Relaxed structures: Mo2S2SeTe

In Mo2S2SeTe, one Se atom in 4 was replaced by P, As or Bi. All runs used one cell of 24 atoms, in which the atoms and the lattice relaxed.

P substituting for Se in Mo2S2SeTe (P3m1), 1 in 4, relaxed in PBE+D3(BJ) (GPAW):
{"group": "P3m1", "cell": {"a": 6.531, "c": 12.332}, "sites": [["Mo", "1a", 0, 0, 0.7339], ["Mo", "1b", "1/3", "2/3", 0.2513], ["Mo", "3d", 0.3301, 0.165, 0.2503], ["Mo", "3d", 0.5003, 0.0006, 0.7326], ["P", "1a", 0, 0, 0.3767], ["S", "1a", 0, 0, 0.1266], ["S", "1b", "1/3", "2/3", 0.6137], ["S", "3d", 0.0024, 0.5012, 0.129], ["S", "3d", 0.3306, 0.1653, 0.6131], ["Se", "3d", 0.5005, 0.001, 0.3869], ["Te", "1b", "1/3", "2/3", 0.89], ["Te", "3d", 0.334, 0.167, 0.8907]]}

As substituting for Se in Mo2S2SeTe (P3m1), 1 in 4, relaxed in PBE+D3(BJ) (GPAW):
{"group": "P3m1", "cell": {"a": 6.544, "c": 12.342}, "sites": [["As", "1a", 0, 0, 0.3872], ["Mo", "1a", 0, 0, 0.7343], ["Mo", "1b", "1/3", "2/3", 0.2498], ["Mo", "3d", 0.3332, 0.1666, 0.2487], ["Mo", "3d", 0.5002, 0.0004, 0.7329], ["S", "1a", 0, 0, 0.1278], ["S", "1b", "1/3", "2/3", 0.6142], ["S", "3d", 0.0024, 0.5012, 0.1276], ["S", "3d", 0.3308, 0.1654, 0.6139], ["Se", "3d", 0.5005, 0.0009, 0.3852], ["Te", "1b", "1/3", "2/3", 0.8901], ["Te", "3d", 0.3339, 0.167, 0.8908]]}

Bi substituting for Se in Mo2S2SeTe (P3m1), 1 in 4, relaxed in PBE+D3(BJ) (GPAW) (doubtful):
{"group": "P3m1", "cell": {"a": 6.57, "c": 12.512}, "sites": [["Bi", "1a", 0, 0, 0.4089], ["Mo", "1a", 0, 0, 0.7381], ["Mo", "1b", "1/3", "2/3", 0.2438], ["Mo", "3d", 0.0007, 0.5003, 0.7369], ["Mo", "3d", 0.3375, 0.1688, 0.2412], ["S", "1a", 0, 0, 0.1268], ["S", "1b", "1/3", "2/3", 0.6185], ["S", "3d", 0.0029, 0.5014, 0.1231], ["S", "3d", 0.3326, 0.1663, 0.6199], ["Se", "3d", 0.5002, 0.0004, 0.3775], ["Te", "1b", "1/3", "2/3", 0.8918], ["Te", "3d", 0.3336, 0.1668, 0.892]]}
